Relaxed structures: Fe3Ge

In Fe3Ge, one Ge atom in 8 was replaced by Zn, In or Bi. All runs used one cell of 32 atoms, in which the atoms and the lattice relaxed.

Zn substituting for Ge in Fe3Ge (Pm-3m), 1 in 8, spin-polarized, relaxed in PBEsol:
{"group": "Pm-3m", "cell": {"a": 7.171}, "sites": [["Fe", "12i", 0, 0.2497, 0.2497], ["Fe", "12j", 0.2503, 0.2503, 0.5], ["Ge", "1b", 0.5, 0.5, 0.5], ["Ge", "3c", 0, 0.5, 0.5], ["Ge", "3d", 0, 0, 0.5], ["Zn", "1a", 0, 0, 0]]}

In substituting for Ge in Fe3Ge (Pm-3m), 1 in 8, spin-polarized, relaxed in PBEsol:
{"group": "Pm-3m", "cell": {"a": 7.21}, "sites": [["Fe", "12i", 0, 0.2554, 0.2554], ["Fe", "12j", 0.2511, 0.2511, 0.5], ["Ge", "1b", 0.5, 0.5, 0.5], ["Ge", "3c", 0, 0.5, 0.5], ["Ge", "3d", 0, 0, 0.5], ["In", "1a", 0, 0, 0]]}

Bi substituting for Ge in Fe3Ge (Pm-3m), 1 in 8, spin-polarized, relaxed in PBEsol:
{"group": "Pm-3m", "cell": {"a": 7.224}, "sites": [["Bi", "1a", 0, 0, 0], ["Fe", "12i", 0, 0.2587, 0.2587], ["Fe", "12j", 0.2513, 0.2513, 0.5], ["Ge", "1b", 0.5, 0.5, 0.5], ["Ge", "3c", 0, 0.5, 0.5], ["Ge", "3d", 0, 0, 0.5]]}
